Relaxed structures: CoNi3Cu4

In CoNi3Cu4, every Co atom was replaced by Mo or Ru. Each began in the structure of CoNi3Cu4, and the atoms and the lattice relaxed within its symmetry.

CoNi3Cu4 (P-4m2), spin-polarized, relaxed in LDA (our DFT code):
{"group": "P-4m2", "cell": {"a": 3.484, "c": 6.874}, "sites": [["Co", "1d", 0, 0, 0.5], ["Cu", "1a", 0, 0, 0], ["Cu", "1c", 0.5, 0.5, 0.5], ["Cu", "2g", 0, 0.5, 0.2489], ["Ni", "1b", 0.5, 0.5, 0], ["Ni", "2g", 0, 0.5, 0.7466]]}

MoNi3Cu4 (P-4m2), spin-polarized, relaxed in LDA (our DFT code):
{"group": "P-4m2", "cell": {"a": 3.611, "c": 6.816}, "sites": [["Cu", "1a", 0, 0, 0], ["Cu", "1c", 0.5, 0.5, 0.5], ["Cu", "2g", 0, 0.5, 0.2352], ["Mo", "1d", 0, 0, 0.5], ["Ni", "1b", 0.5, 0.5, 0], ["Ni", "2g", 0, 0.5, 0.7513]]}

RuNi3Cu4 (P-4m2), spin-polarized, relaxed in LDA (our DFT code) (doubtful):
{"group": "P-4m2", "cell": {"a": 3.556, "c": 6.885}, "sites": [["Cu", "1a", 0, 0, 0], ["Cu", "1c", 0.5, 0.5, 0.5], ["Cu", "2g", 0, 0.5, 0.2401], ["Ni", "1b", 0.5, 0.5, 0], ["Ni", "2g", 0, 0.5, 0.7532], ["Ru", "1d", 0, 0, 0.5]]}

RuNi3Cu4 (P-4m2), spin-polarized, relaxed in r2SCAN (our DFT code) (doubtful):
{"group": "P-4m2", "cell": {"a": 3.637, "c": 6.958}, "sites": [["Cu", "1a", 0, 0, 0], ["Cu", "1c", 0.5, 0.5, 0.5], ["Cu", "2g", 0, 0.5, 0.2387], ["Ni", "1b", 0.5, 0.5, 0], ["Ni", "2g", 0, 0.5, 0.7526], ["Ru", "1d", 0, 0, 0.5]]}

MoNi3Cu4 (P-4m2), held on the lattice of CoNi3Cu4, relaxed in PBEsol (VASP):
{"group": "P-4m2", "cell": {"a": 3.53, "c": 6.954}, "sites": [["Cu", "1a", 0, 0, 0], ["Cu", "1c", 0.5, 0.5, 0.5], ["Cu", "2g", 0, 0.5, 0.2363], ["Mo", "1d", 0, 0, 0.5], ["Ni", "1b", 0.5, 0.5, 0], ["Ni", "2g", 0, 0.5, 0.7528]]}

MoNi3Cu4 (P-4m2), held on the lattice of CoNi3Cu4, relaxed in LDA (our DFT code):
{"group": "P-4m2", "cell": {"a": 3.484, "c": 6.874}, "sites": [["Cu", "1a", 0, 0, 0], ["Cu", "1c", 0.5, 0.5, 0.5], ["Cu", "2g", 0, 0.5, 0.2358], ["Mo", "1d", 0, 0, 0.5], ["Ni", "1b", 0.5, 0.5, 0], ["Ni", "2g", 0, 0.5, 0.7537]]}

MoNi3Cu4 (P-4m2), held on the lattice of CoNi3Cu4, relaxed in r2SCAN (our DFT code):
{"group": "P-4m2", "cell": {"a": 3.561, "c": 6.967}, "sites": [["Cu", "1a", 0, 0, 0], ["Cu", "1c", 0.5, 0.5, 0.5], ["Cu", "2g", 0, 0.5, 0.2355], ["Mo", "1d", 0, 0, 0.5], ["Ni", "1b", 0.5, 0.5, 0], ["Ni", "2g", 0, 0.5, 0.7523]]}
